Crystal record: Ir2AsPO8 (Imm2)

This crystal was derived from RuAsO4 (I41md) by replacing Ru by Ir, then replacing 50% of the As by P in an ordered pattern.

The geometry is from r2SCAN (our DFT code, 500 eV cutoff) under symmetry constraints. Single-point runs followed with the hybrid HSE06 (VASP). Values from PBEsol (our DFT code) follow a separate relaxation.

Computing times, on virtual CPUs of a shared AMD EPYC server
Method | k-points | One run
r2SCAN (our DFT code) | 7×7×7 | 2.9 min on 1 CPU
PBEsol (our DFT code) | 7×7×7 | 86 s on 1 CPU
r2SCAN+rVV10 (VASP) | 7×7×7 | not given
rMS-RPBEl (VASP) | 7×7×7 | not given
HSE06 (VASP) | 6×6×6 | not given
One run is the wall time to compute the 12-atom cell from scratch, at fixed geometry with those k-points, plus any analysis of its bands, orbitals and charges, which differs between methods. HSE06 (VASP) takes its exact exchange from every second k-point along each axis.

A machine-learned potential finds that this structure, once disturbed, distorts and gains at least 21 meV per atom. Spin-orbit coupling is left out of the properties listed below, though the crystal holds Ir. The formation energy's elemental references include orthorhombic P. The density of states is a broadened average over interpolated bands, and can be 20% or more from the value at the Fermi level itself. The spins were started parallel, and another order may lie lower.

Band gap (eV): r2SCAN gives 0.12, HSE06 gives 1.21, PBEsol gives 0.00
Formation energy (eV/atom): r2SCAN gives −1.130
Spin moment per atom (μB): r2SCAN gives 0.00, HSE06 gives 0.00, PBEsol gives 0.06
Volume per atom (Å³): r2SCAN gives 9.82
Density of states within 0.4 eV of E_F (states/eV per atom): PBEsol gives 0.37

rMS-RPBEl in the program VASP disagrees on the formation energy, giving −0.755 eV/atom.

At 0 K, r2SCAN finds it unstable, with imaginary vibration at the zone centre (down to 297i cm⁻¹).

data_Ir2AsPO8
_symmetry_space_group_name_H-M 'Imm2'
_symmetry_Int_Tables_number 44
_cell_length_a 6.297
_cell_length_b 6.357
_cell_length_c 5.887
_cell_angle_alpha 90
_cell_angle_beta 90
_cell_angle_gamma 90
loop_
_atom_site_label
_atom_site_fract_x
_atom_site_fract_y
_atom_site_fract_z
O1 0.1778 0 0.5475
O2 0 0.3065 0.777
O3 0.1782 0 0.9729
O4 0 0.3118 0.2383
P1 0 0 0.7637
As1 0 0.5 0.0112
Ir1 0 0 0.2523
Ir2 0 0.5 0.4997